Relaxed structures: Ti5Rh4Co

In Ti5Rh4Co, every Ti atom was replaced by Zr or Ta. Each began in the structure of Ti5Rh4Co, and the atoms and the lattice relaxed within its symmetry.

Zr5Rh4Co (P4/mmm), held on the lattice of Ti5Rh4Co, relaxed in PBEsol (VASP):
{"group": "P4/mmm", "cell": {"a": 2.921, "c": 16.463}, "sites": [["Co", "1d", 0.5, 0.5, 0.5], ["Rh", "2h", 0.5, 0.5, 0.1023], ["Rh", "2h", 0.5, 0.5, 0.3081], ["Zr", "1a", 0, 0, 0], ["Zr", "2g", 0, 0, 0.2051], ["Zr", "2g", 0, 0, 0.4094]]}
